Trigonal Ba3RhMn2O9 from first principles

Ba3RhMn2O9 was modelled from Ba3IrMn2O9 (R-3m) by replacing Ir by Rh.

How was it computed?
Structure relaxed by PBEsol in the program Quantum ESPRESSO. Also run on that structure: rSCAN (VASP). Relaxed separately: the machine-learned potential PET-OMat-S.

Computing times, on virtual CPUs of a shared server
Method | k-points | One run
PBEsol (Quantum ESPRESSO) | 6×6×6 | 3.1 min on 16 CPUs
rSCAN (VASP) | 6×6×6 | not given
PET-OMat-S | n/a | under 1 s on 1 CPU
One run is the wall time to compute the 15-atom cell from scratch, at fixed geometry with those k-points, plus any analysis of its bands, orbitals and charges, which differs between methods.

The relaxed crystal lies within 0.1 Å of the higher symmetry R-3m. In a test of crystals so near a higher symmetry, about one in twenty had stopped over 1 meV per atom short of its minimum. PBEsol often misses the gap of magnetic compounds like this one. The formation energy's elemental references include antiferromagnetic fcc Mn. Bulk Ba3RhMn2O9 was computed with one antiparallel order, which can lower its symmetry. At its relaxed geometry under PBEsol, the parallel order ends about 100 meV per magnetic atom higher, and no other order was tried.

Where are the atoms?
{"space_group": "R3m (No. 160, hexagonal axes)", "abc_angstrom": [5.615, 5.615, 21.274], "angles": [90, 90, 120], "sites": [["O", "9b", 0.0306, 0.5153, 0.2294], ["O", "9b", 0.1815, 0.3631, 0.1041], ["O", "9b", 0.1672, 0.3343, 0.3333], ["Mn", "3a", 0, 0, 0.3794], ["Mn", "3a", 0, 0, 0.6201], ["Ba", "3a", 0, 0, 0.0007], ["Ba", "3a", 0, 0, 0.2202], ["Ba", "3a", 0, 0, 0.7792], ["Rh", "3a", 0, 0, 0.5]]}

What does the calculation predict?
Property | Method and value
Formation energy (eV/atom) | PBEsol gives −2.156
Spin moment per atom (μB) | PBEsol gives 0.06, rSCAN gives 0.07
Volume per atom (Å³) | PBEsol gives 12.91, PET-OMat-S gives 13.93
Bulk modulus (GPa) | PET-OMat-S gives 90

It has no band gap in PBEsol, and the states at the Fermi level are mainly O p and Rh d.

What is known of its stability?
At 0 K, PET-OMat-S finds no imaginary vibration in a supercell of 60 atoms.